Relaxed structures: Bi2In3SbTe9

Sheets with different numbers of (001) layers were taken from layered Bi2In3SbTe9, stacked as in the bulk. Indices refer to the conventional cell of the ordered crystal (Cm). Each sheet stands free in vacuum, and its atoms and in-plane lattice relaxed.

Bi2In3SbTe9 (Cm), relaxed in rVV10 (our DFT code):
{"group": "Cm", "cell": {"a": 7.616, "b": 13.208, "c": 10.497, "beta": 104.77}, "sites": [["Bi", "4b", 0.0654, 0.3337, 0.1985], ["In", "2a", 0.0677, 0, 0.1964], ["In", "4b", 0.2659, 0.3322, 0.8007], ["Sb", "2a", 0.2657, 0, 0.7977], ["Te", "2a", 0.1874, 0.5, 0.9965], ["Te", "2a", 0.3786, 0.5, 0.6427], ["Te", "2a", 0.4497, 0, 0.3671], ["Te", "4b", 0.1547, 0.1672, 0.9932], ["Te", "4b", 0.3781, 0.1668, 0.6421], ["Te", "4b", 0.4613, 0.3373, 0.3653]]}

Bi2In3SbTe9 (Cm), relaxed in r2SCAN+D3(BJ) (our DFT code):
{"group": "Cm", "cell": {"a": 7.41, "b": 12.89, "c": 10.676, "beta": 104.3}, "sites": [["Bi", "4b", 0.0629, 0.3335, 0.1932], ["In", "2a", 0.0653, 0, 0.1862], ["In", "4b", 0.2691, 0.3329, 0.8089], ["Sb", "2a", 0.2674, 0, 0.8032], ["Te", "2a", 0.1902, 0.5, 0.9963], ["Te", "2a", 0.3835, 0.5, 0.6552], ["Te", "2a", 0.4422, 0, 0.3548], ["Te", "4b", 0.1524, 0.1674, 0.9926], ["Te", "4b", 0.3827, 0.1675, 0.6557], ["Te", "4b", 0.4585, 0.3389, 0.3518]]}

A sheet of Bi2In3SbTe9 (Cm), 1 layer, relaxed in HSE06+D3 (VASP):
15
Lattice="7.3624 0 0 -3.6812 6.4243 0 0 0 20.3582" pbc="T T F"
Te 7.277 0 6.577
Te 3.635 2.129 6.576
Te -0.046 4.295 6.576
Sb 4.86 0 8.108
In 1.185 2.153 8.148
In 4.866 4.272 8.148
Te -1.131 2.161 10.049
Te 2.55 4.264 10.049
Te 2.254 0 10.111
In 0.026 0 12.07
Bi 3.735 2.14 12.125
Bi 0.054 4.285 12.125
Te 5.054 0 13.788
Te 1.246 2.08 13.766
Te -2.435 4.344 13.766

A sheet of Bi2In3SbTe9 (Cm), 1 layer, relaxed in rVV10 (our DFT code):
15
Lattice="7.5156 0 0 -3.7578 6.5472 0 0 0 20.3582" pbc="T T F"
Te 7.464 0 6.484
Te 3.725 2.182 6.471
Te -0.033 4.365 6.471
Sb 4.973 0 8.053
In 1.226 2.197 8.089
In 4.984 4.351 8.089
Te 2.333 0 10.105
Te -1.175 2.202 10.059
Te 2.583 4.345 10.059
In 0.014 0 12.124
Bi 3.802 2.175 12.182
Bi 0.045 4.372 12.182
Te 5.142 0 13.892
Te 1.249 2.111 13.863
Te -2.509 4.436 13.863

A sheet of Bi2In3SbTe9 (Cm), 1 layer, relaxed in r2SCAN+D3(BJ) (our DFT code):
15
Lattice="7.3862 0 0 -3.6931 6.4358 0 0 0 20.3582" pbc="T T F"
Te 7.325 0 6.559
Te 3.652 2.148 6.558
Te -0.041 4.288 6.558
Sb 4.885 0 8.089
In 1.198 2.154 8.146
In 4.892 4.282 8.146
Te 2.274 0 10.101
Te -1.144 2.162 10.055
Te 2.549 4.274 10.055
In 0.013 0 12.065
Bi 3.743 2.141 12.139
Bi 0.05 4.294 12.139
Te 5.066 0 13.812
Te 1.234 2.072 13.781
Te -2.459 4.363 13.781

A sheet of Bi2In3SbTe9 (Cm), 2 layers, relaxed in HSE06+D3 (VASP):
30
Lattice="7.3687 0 0 -3.6843 6.4249 0 0 0 30.5048" pbc="T T F"
Te 7.278 0 6.48
Te 3.63 2.132 6.479
Te -0.054 4.293 6.479
Sb 4.856 0 8.01
In 1.178 2.151 8.048
In 4.862 4.274 8.048
Te 2.248 0 10.007
Te -1.144 2.157 9.951
Te 2.54 4.268 9.951
In 0.002 0 11.966
Bi 3.717 2.141 12.02
Bi 0.033 4.284 12.02
Te 5.029 0 13.687
Te 1.228 2.079 13.662
Te -2.457 4.346 13.662
Te 2.546 0 16.825
Te -1.11 2.138 16.829
Te 2.574 4.287 16.829
Sb 0.118 0 18.356
In 3.804 2.15 18.399
In 0.119 4.275 18.399
Te 4.866 0 20.349
Te 1.471 2.156 20.301
Te -2.213 4.269 20.301
In 2.623 0 22.312
Bi -1.028 2.139 22.373
Bi 2.656 4.286 22.373
Te 0.289 0 24.036
Te 3.843 2.077 24.008
Te 0.158 4.348 24.008

A sheet of Bi2In3SbTe9 (Cm), 2 layers, relaxed in rVV10 (our DFT code):
30
Lattice="7.5598 0 0 -3.7799 6.5719 0 0 0 30.5048" pbc="T T F"
Te 3.731 2.187 6.445
Te -0.049 4.385 6.445
Te 7.497 0 6.46
Sb 4.99 0 8.021
In 1.22 2.208 8.052
In 5 4.364 8.052
Te -1.186 2.205 10.021
Te 2.593 4.367 10.021
Te 2.34 0 10.072
In 0.005 0 12.1
Bi 3.809 2.185 12.115
Bi 0.029 4.387 12.115
Te 5.134 0 13.842
Te 1.263 2.138 13.825
Te -2.517 4.434 13.825
Te 2.643 0 16.671
Te -1.133 2.194 16.664
Te 2.647 4.378 16.664
Sb 0.127 0 18.252
In 3.913 2.203 18.286
In 0.133 4.368 18.286
Te 1.483 2.204 20.248
Te -2.297 4.368 20.248
Te 5.024 0 20.28
In 2.683 0 22.303
Bi -1.07 2.183 22.362
Bi 2.709 4.389 22.362
Te 3.919 2.119 24.032
Te 0.139 4.453 24.032
Te 0.279 0 24.06

A sheet of Bi2In3SbTe9 (Cm), 2 layers, relaxed in r2SCAN+D3(BJ) (our DFT code):
30
Lattice="7.3982 0 0 -3.6991 6.4412 0 0 0 30.5048" pbc="T T F"
Te 7.333 0 6.467
Te 3.654 2.15 6.466
Te -0.045 4.291 6.466
Sb 4.888 0 7.997
In 1.196 2.155 8.05
In 4.895 4.286 8.05
Te 2.274 0 10.003
Te -1.151 2.162 9.959
Te 2.548 4.279 9.959
In 0 0 11.964
Bi 3.736 2.144 12.034
Bi 0.037 4.297 12.034
Te 5.055 0 13.71
Te 1.227 2.076 13.68
Te -2.472 4.366 13.68
Te 2.571 0 16.806
Te -1.121 2.158 16.808
Te 2.578 4.283 16.808
Sb 0.118 0 18.334
In 3.82 2.154 18.397
In 0.121 4.287 18.397
Te 4.891 0 20.339
Te 1.462 2.159 20.301
Te -2.237 4.282 20.301
In 2.621 0 22.308
Bi -1.041 2.143 22.379
Bi 2.658 4.298 22.379
Te 3.841 2.074 24.019
Te 0.142 4.367 24.019
Te 0.282 0 24.051
